Relaxed structures: Pb2MoWO8

One point defect at a time was put into Pb2MoWO8: W-on-Pb antisite (site 1 of 2); Pb vacancy (site 2 of 2). The perfect cell has 24 atoms. Its lattice was held, and the atoms relaxed.

A neutral Pb vacancy (site 2 of 2) in Pb2MoWO8 (I-4), 24-atom cell, relaxed in r2SCAN (VASP):
23
Lattice="2.7375 -2.7375 6.0186 -2.7375 2.7375 6.0186 -5.4749 -5.4749 0" pbc="T T T"
O -4.773 -4.114 0.878
O -1.457 -0.791 1.069
W 0 -2.737 3.234
O -1.057 -1.192 3.843
O -4.839 -3.936 3.856
O -1.31 -3.711 4.929
O 1.31 -1.764 4.929
O -3.435 -1.704 5.264
O -2.04 1.704 5.264
Pb -5.594 -5.299 6.018
Pb -5.355 -0.176 6.018
Mo -2.415 -2.879 6.062
Mo 2.415 -2.595 6.062
O -3.44 -4.099 6.897
O -1.281 -1.946 7.087
O -3.861 -0.745 8.139
O -1.614 0.745 8.139
O -4.33 -6.404 8.178
O -1.144 -4.546 8.178
W -2.737 -5.475 8.773
Pb 0 -2.737 8.886
O -3.374 -4.276 9.874
O -1.681 -1.546 9.861

A neutral Pb vacancy (site 2 of 2) in Pb2MoWO8 (I-4), 24-atom cell, relaxed in PBEsol (VASP):
23
Lattice="2.7235 -2.7235 5.9679 -2.7235 2.7235 5.9679 -5.4471 -5.4471 0" pbc="T T T"
O -4.735 -4.071 0.88
O -1.441 -0.803 1.069
W 0 -2.724 3.219
O -4.822 -3.929 3.814
O -1.046 -1.187 3.839
O -1.299 -3.703 4.886
O 1.299 -1.744 4.886
O -3.428 -1.716 5.213
O -2.019 1.716 5.213
Pb -5.574 -5.274 5.971
Mo -2.403 -2.878 6.022
Mo 2.403 -2.57 6.022
Pb -5.32 -0.173 5.971
O -3.436 -4.1 6.848
O -1.282 -1.92 7.037
O -4.314 -6.375 8.072
O -1.133 -4.519 8.072
O -3.853 -0.742 8.067
O -1.594 0.742 8.067
W -2.724 -5.447 8.672
Pb 0 -2.724 8.821
O -3.349 -4.242 9.782
O -1.678 -1.537 9.807

A neutral Pb vacancy (site 2 of 2) in Pb2MoWO8 (I-4), 24-atom cell, relaxed in PBE (CP2K):
23
Lattice="2.7648 -2.7648 6.144 -2.7648 2.7648 6.144 -5.5296 -5.5296 0" pbc="T T T"
O -4.788 -4.228 0.881
O -1.474 -0.793 1.077
W 0 -2.765 3.295
O -4.91 -3.969 3.943
O -1.014 -1.23 3.938
O -1.376 -3.763 5.035
O 1.376 -1.767 5.035
O -3.465 -1.667 5.369
O -2.065 1.667 5.369
Pb -5.625 -5.37 6.134
Pb -5.434 -0.16 6.134
Mo -2.455 -2.879 6.172
Mo 2.455 -2.651 6.172
O -3.506 -4.067 7.025
O -1.29 -1.971 7.22
O -4.332 -6.416 8.346
O -1.198 -4.643 8.346
O -3.904 -0.714 8.335
O -1.626 0.714 8.335
W -2.765 -5.53 8.995
Pb 0 -2.765 9.059
O -3.385 -4.325 10.087
O -1.75 -1.535 10.082
